Tetragonal K3CdFe2F9 from first principles

The starting structure is that of K3MgCu2F9 (P4/mmm), with Cu replaced by Fe, and Mg replaced by Cd.

VASP relaxed the atoms and the lattice in PBE+U, with PBE PAW potentials (F, K_sv, Fe_pv, Cd), a 520 eV cutoff, Gaussian smearing of 0.05 eV, U = 5.3 eV on Fe d and 5×5×2 k-points along the computed cell's own vectors. r2SCAN was run once at that geometry, with no U, from the same starting spins. The spins are collinear and spin–orbit coupling is left out, so no moment has an orbital part. An atom's moment is the part within a sphere round it, so the atoms' moments needn't add up to the cell's. In a test, such moments on V to Ni lay typically 0.2 to 0.4 μB from measured ordered moments. In a test, a search of spin orders like the one below ended with antiparallel spins for three in four known antiferromagnets, and with parallel ones for seven in eight ferromagnets.

Computing times, on virtual CPUs of a shared server
Method | k-points | Work | Runs | Total CPU time
PBE+U (VASP) | 5×5×2 | 1 cell of 15 atoms, relaxed | 5 | 58 min
r2SCAN (VASP) | 5×5×2 | 1 cell of 15 atoms, fixed geometry | 1 | 53 min
A total includes any relaxation, mostly from another method's geometry, and further runs for band edges, spin states, other properties or references, whose cells and meshes can differ.

The PBE+U formation energy is against the pure elements, each relaxed by the same method but with no U on Fe. It includes the fitted corrections of Wang et al. (2021) that the Materials Project uses: −0.462 eV for each F and −2.256 eV for each Fe. In a test on known compounds, such values lay typically 0.05 eV per atom from measured enthalpies, and over 0.18 in one case of ten. It doesn't show whether the crystal is stable against other compounds.

The crystal is tetragonal (P4/mmm). Its 15-atom cell in fractional coordinates:
a, b, c = 4.33, 4.33, 12.682 Å; α, β, γ = 90°, 90°, 90°
F 0.5 0 0
F 0.5 0 0.3403
F 0.5 0 0.6597
F 0.5 0.5 0.8187
F 0.5 0.5 0.1813
F 0.5 0.5 0.5
F 0 0.5 0
F 0 0.5 0.3403
F 0 0.5 0.6597
K 0 0 0.8161
K 0 0 0.1839
K 0 0 0.5
Fe 0.5 0.5 0.3399
Fe 0.5 0.5 0.6601
Cd 0.5 0.5 0

Spin moments in μB, in the same order of atoms:
PBE+U: 0.00 0.03 −0.03 −0.03 0.03 0.00 0.00 0.03 −0.03 0.00 0.00 0.00 3.78 −3.78 0.00
r2SCAN: 0.00 0.05 −0.05 −0.04 0.04 0.00 0.00 0.05 −0.05 0.00 0.00 0.00 3.70 −3.70 0.00

Net spin moment of the 15-atom cell: PBE+U gives 0.00 μB, r2SCAN gives 0.00 μB
Formation energy: PBE+U gives −2.766 eV/atom
Volume: PBE+U gives 15.85 Å³ per atom

In PBE+U the state given has antiparallel spins that cancel, and a gap at the computed k-points. Its spins started with sizes of 5 μB on Fe. The crystal was first relaxed from a start with parallel spins, and one other pattern of signs was then tried at that geometry. That lay 5 meV per atom of Fe below the first state, so it was relaxed in its turn and is the one given. The first had parallel spins, with a net moment of 8.00 μB for this cell. So small a difference leaves the true order open. The relaxation kept the symmetry of the atoms and their starting spins. Any distortions of under 0.02 Å were then averaged out.